Relaxed structures: HfZrTi2O8

In HfZrTi2O8, one O atom in 16 (site 7 of 8) was replaced by N or P. All runs used one cell of 24 atoms, in which the atoms and the lattice relaxed.

HfZrTi2O8 (Pm), relaxed in r2SCAN (VASP):
{"group": "Pm", "cell": {"a": 6.198, "b": 3.862, "c": 9.342, "beta": 91.63}, "sites": [["Hf", "1b", 0.5141, 0.5, 0.8529], ["O", "1a", 0.0133, 0, 0.5825], ["O", "1a", 0.2369, 0, 0.2736], ["O", "1a", 0.5497, 0, 0.918], ["O", "1a", 0.7516, 0, 0.2595], ["O", "1b", 0.2515, 0.5, 0.7395], ["O", "1b", 0.4474, 0.5, 0.0754], ["O", "1b", 0.7649, 0.5, 0.7303], ["O", "1b", 0.9851, 0.5, 0.4193], ["Ti", "1a", 0.9952, 0, 0.3745], ["Ti", "1b", 0.0048, 0.5, 0.6282], ["Zr", "1a", 0.4855, 0, 0.1462]]}

N substituting for O (site 7 of 8) in HfZrTi2O8 (Pm), 1 in 16, spin-polarized, relaxed in r2SCAN (VASP):
24
Lattice="-6.2772 3.8754 -0.069 6.2772 3.8754 0.069 -0.1053 -3.8754 -9.2883" pbc="T T T"
O -2.975 0.979 -8.615
O 3.302 0.959 -8.546
Zr -3.127 -0.969 -7.967
Zr 3.062 -0.969 -7.919
O -1.526 -0.969 -6.828
O 1.452 -0.969 -6.822
N -1.518 2.907 -6.801
O 1.588 2.907 -6.774
Ti -0.05 -0.969 -5.813
Ti 0.055 2.907 -5.764
O -0.025 0.98 -5.398
O -0.025 4.833 -5.398
O -0.127 -0.969 -3.877
O -0.058 2.907 -3.819
Ti -0.08 0.967 -3.438
Ti -0.08 4.846 -3.438
O 1.432 0.927 -2.472
O -1.613 0.967 -2.453
O -1.613 4.846 -2.453
O 1.432 4.886 -2.472
Hf -3.24 4.841 -1.426
Hf 3.038 4.847 -1.357
O -3.395 2.907 -0.823
O 2.829 2.907 -0.785

N substituting for O (site 7 of 8) in HfZrTi2O8 (Pm), 1 in 16, spin-polarized, relaxed in PBEsol (Quantum ESPRESSO):
24
Lattice="-6.2604 3.8682 -0.0494 6.2604 3.8682 0.0494 -0.0763 -3.8682 -9.271" pbc="T T T"
O -2.938 0.979 -8.575
O 3.323 0.956 -8.525
Zr -3.106 -0.967 -7.937
Zr 3.075 -0.967 -7.901
O -1.501 -0.967 -6.816
O 1.478 -0.967 -6.794
N -1.493 2.901 -6.78
O 1.597 2.901 -6.768
Ti -0.031 -0.967 -5.803
Ti 0.069 2.901 -5.755
O -0.018 0.979 -5.402
O -0.018 4.823 -5.402
O -0.114 -0.967 -3.876
O -0.058 2.901 -3.816
Ti -0.071 0.967 -3.445
Ti -0.071 4.835 -3.445
O 1.439 0.929 -2.488
O 1.439 4.873 -2.488
O -1.586 0.962 -2.445
O -1.586 4.841 -2.445
Hf -3.217 4.834 -1.409
Hf 3.044 4.836 -1.36
O -3.389 2.901 -0.799
O 2.82 2.901 -0.778

P substituting for O (site 7 of 8) in HfZrTi2O8 (Pm), 1 in 16, spin-polarized, relaxed in r2SCAN (VASP):
24
Lattice="-6.1657 3.8853 -0.0445 6.1657 3.8853 0.0445 -0.0721 -3.8853 -9.1072" pbc="T T T"
O -3.202 0.989 -8.389
O 2.964 0.953 -8.345
Zr 2.512 -0.971 -7.856
Zr -3.327 -0.971 -7.765
O 0.641 -0.971 -7.316
O 1.001 2.914 -7.091
O -2.049 -0.971 -6.252
Ti -0.321 -0.971 -5.764
P -2.537 2.914 -5.59
Ti -0.119 2.914 -5.637
O -0.099 0.967 -5.353
O -0.099 4.86 -5.353
O 0.158 -0.971 -3.86
O 0.408 2.914 -3.832
Ti 0.299 0.934 -3.422
Ti 0.299 4.894 -3.422
O 1.901 0.86 -2.599
O 1.901 4.968 -2.599
O -1.05 0.985 -2.24
O -1.05 4.843 -2.24
Hf -2.798 4.842 -1.391
Hf 3.368 4.871 -1.346
O 3.16 2.914 -0.851
O -2.828 2.914 -0.774

P substituting for O (site 7 of 8) in HfZrTi2O8 (Pm), 1 in 16, spin-polarized, relaxed in PBEsol (Quantum ESPRESSO):
24
Lattice="-6.1729 3.8753 -0.0604 6.1729 3.8753 0.0604 -0.0958 -3.8753 -9.1016" pbc="T T T"
O -3.168 0.99 -8.38
O 3.004 0.947 -8.32
Zr -3.325 -0.969 -7.763
Zr 2.53 -0.969 -7.83
O 0.669 -0.969 -7.288
O 1.028 2.906 -7.06
O -2.033 -0.969 -6.271
Ti -0.319 -0.969 -5.761
P -2.515 2.906 -5.6
Ti -0.113 2.906 -5.623
O -0.117 0.966 -5.353
O -0.117 4.847 -5.353
O 0.139 -0.969 -3.858
O 0.384 2.906 -3.822
Ti 0.27 0.932 -3.426
Ti 0.27 4.881 -3.426
O 1.866 0.862 -2.606
O 1.866 4.951 -2.606
O -1.08 0.979 -2.25
O -1.08 4.834 -2.25
Hf -2.835 4.831 -1.404
Hf 3.338 4.857 -1.344
O -2.909 2.906 -0.784
O 3.094 2.906 -0.842
